Relaxed structures: In2Ga3AlP6

Biaxial strain was applied to In2Ga3AlP6 in the (100) plane. Positive strain is tensile. Indices refer to the conventional cell of the ordered crystal (Cm). The atoms and the rest of the lattice relaxed, so that the only stress is the imposed one.

In2Ga3AlP6 (Cm), -0.8% biaxial strain in the (100) plane, relaxed in PBEsol (VASP):
{"group": "Cm", "cell": {"a": 20.601, "b": 3.906, "c": 6.441, "beta": 90.04}, "sites": [["Al", "2a", 0.1093, 0, 0.4969], ["Ga", "2a", 0.0557, 0.5, 0.9985], ["Ga", "2a", 0.2779, 0.5, 0.5003], ["Ga", "2a", 0.4463, 0, 0.4989], ["In", "2a", 0.2188, 0, 0.0014], ["In", "2a", 0.3915, 0.5, 0.0032], ["P", "2a", 0.0553, 0.5, 0.3678], ["P", "2a", 0.1048, 0, 0.8662], ["P", "2a", 0.2211, 0, 0.3926], ["P", "2a", 0.2789, 0.5, 0.862], ["P", "2a", 0.3889, 0.5, 0.3934], ["P", "2a", 0.4515, 0, 0.8628]]}

In2Ga3AlP6 (Cm), +0.8% biaxial strain in the (100) plane, relaxed in PBEsol (VASP):
{"group": "Cm", "cell": {"a": 20.386, "b": 3.969, "c": 6.545, "beta": 90.03}, "sites": [["Al", "2a", 0.1094, 0, 0.4981], ["Ga", "2a", 0.0555, 0.5, 0.9984], ["Ga", "2a", 0.278, 0.5, 0.5017], ["Ga", "2a", 0.4466, 0, 0.4998], ["In", "2a", 0.219, 0, 0.0027], ["In", "2a", 0.3913, 0.5, 0.0041], ["P", "2a", 0.0565, 0.5, 0.3668], ["P", "2a", 0.1038, 0, 0.8655], ["P", "2a", 0.2221, 0, 0.3914], ["P", "2a", 0.2776, 0.5, 0.861], ["P", "2a", 0.3899, 0.5, 0.3923], ["P", "2a", 0.4501, 0, 0.8621]]}

In2Ga3AlP6 (Cm), +1.6% biaxial strain in the (100) plane, relaxed in PBEsol (VASP):
{"group": "Cm", "cell": {"a": 20.285, "b": 4.001, "c": 6.597, "beta": 90.03}, "sites": [["Al", "2a", 0.1095, 0, 0.4986], ["Ga", "2a", 0.0554, 0.5, 0.9984], ["Ga", "2a", 0.2781, 0.5, 0.5023], ["Ga", "2a", 0.4467, 0, 0.5002], ["In", "2a", 0.2192, 0, 0.0033], ["In", "2a", 0.3913, 0.5, 0.0045], ["P", "2a", 0.057, 0.5, 0.3664], ["P", "2a", 0.1034, 0, 0.8652], ["P", "2a", 0.2226, 0, 0.3909], ["P", "2a", 0.277, 0.5, 0.8605], ["P", "2a", 0.3903, 0.5, 0.3917], ["P", "2a", 0.4495, 0, 0.8618]]}

In2Ga3AlP6 (Cm), +1.6% biaxial strain in the (100) plane, other dimensions held, relaxed in PBEsol (VASP):
{"group": "Cm", "cell": {"a": 20.491, "b": 4.001, "c": 6.597, "beta": 90.04}, "sites": [["Al", "2a", 0.1094, 0, 0.4983], ["Ga", "2a", 0.0554, 0.5, 0.9982], ["Ga", "2a", 0.278, 0.5, 0.5021], ["Ga", "2a", 0.4466, 0, 0.5001], ["In", "2a", 0.2192, 0, 0.0025], ["In", "2a", 0.3914, 0.5, 0.0039], ["P", "2a", 0.0565, 0.5, 0.367], ["P", "2a", 0.1039, 0, 0.8657], ["P", "2a", 0.2222, 0, 0.3911], ["P", "2a", 0.2775, 0.5, 0.8611], ["P", "2a", 0.3899, 0.5, 0.3919], ["P", "2a", 0.45, 0, 0.8623]]}
